Mn3Co20P6 (Fm-3m)

The starting structure is that of Mn3Pd20P6 (Fm-3m), with Pd replaced by Co.

VASP relaxed the atoms and the lattice in PBE, with PBE PAW potentials (P, Mn_pv, Co), a 520 eV cutoff, Gaussian smearing of 0.1 eV and 4×4×4 k-points along the computed cell's own vectors. The spins are collinear and spin–orbit coupling is left out, so no moment has an orbital part. An atom's moment is the part within a sphere round it, so the atoms' moments needn't add up to the cell's. In a test, such moments on V to Ni lay typically 0.2 to 0.4 μB from measured ordered moments.

Computing times, on virtual CPUs of a shared server
Method | k-points | Work | Runs | Total CPU time
PBE (VASP) | 4×4×4 | 1 cell of 29 atoms, relaxed | 2 | 70 min
A total includes any relaxation, mostly from another method's geometry, and further runs for band edges, spin states, other properties or references, whose cells and meshes can differ.

The PBE formation energy is against the pure elements, each relaxed by the same method, and has no fitted corrections. In a test on known compounds, such values lay typically 0.05 eV per atom from measured enthalpies, and over 0.18 in one case of ten. It doesn't show whether the crystal is stable against other compounds.

The crystal is cubic, Fm-3m (No. 225), with a = 10.974 Å. These and the sites are of the conventional cell, and the computed one has 29 atoms.

Element | Site | Position | Spin moment in PBE (μB)
P | 24e | 0, 0, 0.2726 | −0.02
Mn | 8c | 1/4, 1/4, 1/4 | 3.57
Mn | 4a | 0, 0, 0 | 3.48
Co | 32f | 0.1199, 0.1199, 0.3801 | 0.59
Co | 48h | 0, 0.1734, 0.1734 | 1.28

Property | Method and value
Net spin moment of the 29-atom cell | PBE gives 30.16 μB
Formation energy | PBE gives −0.291 eV/atom
Volume | PBE gives 11.39 Å³ per atom

In PBE the state given has parallel spins, and no gap or one of under 0.1 eV. Its spins started with sizes of 4 μB on Mn and 2.5 μB on Co. The crystal was relaxed from a start with parallel spins. No other order was tried, so the true one is left open. The relaxation kept the symmetry of the atoms and their starting spins. Any distortions of under 0.02 Å were then averaged out.